Orthorhombic W2GeSiO8 from first principles

This crystal was derived from Sn2GeSiO8 (Cmmm; itself made from SiO2 by substitution) by replacing Sn by Hf, then replacing Hf by W.

VASP relaxed the cell in PBEsol, with PBE PAW potentials (O, Si, Ge_d, W_sv), a 520 eV cutoff, Gaussian smearing of 0.1 eV. A copy was also relaxed with the machine-learned potential MACE-MPA-0.

Computing times, on virtual CPUs of a shared server
Method | k-points | One run
PBEsol (VASP) | 7×7×5 | 3.3 min on 2 CPUs
MACE-MPA-0 | n/a | under 1 s on 1 CPU
One run is the wall time to compute the 12-atom cell from scratch, at fixed geometry with those k-points, plus any analysis of its bands, orbitals and charges, which differs between methods.

The density of states is a broadened average over interpolated bands, and can be 20% or more from the value at the Fermi level itself.

data_W2GeSiO8
_symmetry_space_group_name_H-M 'Cmmm'
_symmetry_Int_Tables_number 65
_cell_length_a 6.415
_cell_length_b 6.624
_cell_length_c 5.575
_cell_angle_alpha 90
_cell_angle_beta 90
_cell_angle_gamma 90
loop_
_atom_site_label
_atom_site_fract_x
_atom_site_fract_y
_atom_site_fract_z
O1 0 0.2947 0
O2 0.189 0 0.2634
O3 0 0.2616 0.5
Si1 0 0 0.5
Ge1 0 0 0
W1 0 0.5 0.2797

Method | Formation energy (eV/atom) | Volume per atom (Å³) | Bulk modulus (GPa) | Density of states within 0.4 eV of E_F (states/eV per atom)
PBEsol | −2.140 | 9.87 | n/a | 0.13
MACE-MPA-0 | n/a | 10.53 | 208 | n/a

It has no band gap in PBEsol, and the states at the Fermi level are mainly W d and O p.

At 0 K, MACE-MPA-0 finds no imaginary vibration in a supercell of 48 atoms.